Crystal record: Al2WMo (Fm-3m)

This crystal was built from Ti2WMo (Fm-3m; itself made from Ta2WMo by substitution) by replacing Ti by Al.

PBEsol: plane-wave DFT (VASP), gave the structure
PET-OMAD-S: machine-learned potential, relaxed for itself
LDA: plane-wave DFT (GPAW), relaxed for itself

Computing times, on virtual CPUs of a shared Intel Xeon server
Method | k-points | One run
PBEsol (VASP) | 11×11×11 | not given
LDA (GPAW) | 11×11×11 | 42 s on 2 CPUs
MS2 (GPAW) | 11×11×11 | 2.8 min on 2 CPUs
PET-OMAD-S | n/a | under 1 s on 1 CPU
One run is the wall time to compute the 4-atom cell from scratch, at fixed geometry with those k-points, plus any analysis of its bands, orbitals and charges, which differs between methods.

A machine-learned potential finds that this structure, once disturbed, distorts and gains at least 290 meV per atom. The Fermi velocity is from interpolated bands, which at times puts it 10 to 20% too low. The density of states is a broadened average over interpolated bands, and can be 20% or more from the value at the Fermi level itself.

Property | PBEsol | PET-OMAD-S | LDA
Formation energy (eV/atom) | 0.223 | 0.235 | 0.219
Volume per atom (Å³) | 14.92 | 14.89 | 14.59
Density of states at E_F (states/eV per atom) | 1.21 | n/a | 1.19
Highest phonon at Γ (cm⁻¹) | 324 | 334 | 327
Mean Fermi velocity (10⁵ m/s) | 4.5 | n/a | 4.6

It has no band gap in PBEsol, and the states at the Fermi level are mainly Mo d and W d.

At 0 K, PBEsol finds it unstable against strain. In PBEsol it is unstable against its elements.

The crystal is cubic (Fm-3m). Its primitive cell in extended XYZ format, in Å:
4
Lattice="0 3.1018 3.1018 3.1018 0 3.1018 3.1018 3.1018 0" pbc="T T T"
Al 1.551 1.551 1.551
Al 4.653 4.653 4.653
Mo 3.102 3.102 3.102
W 0 0 0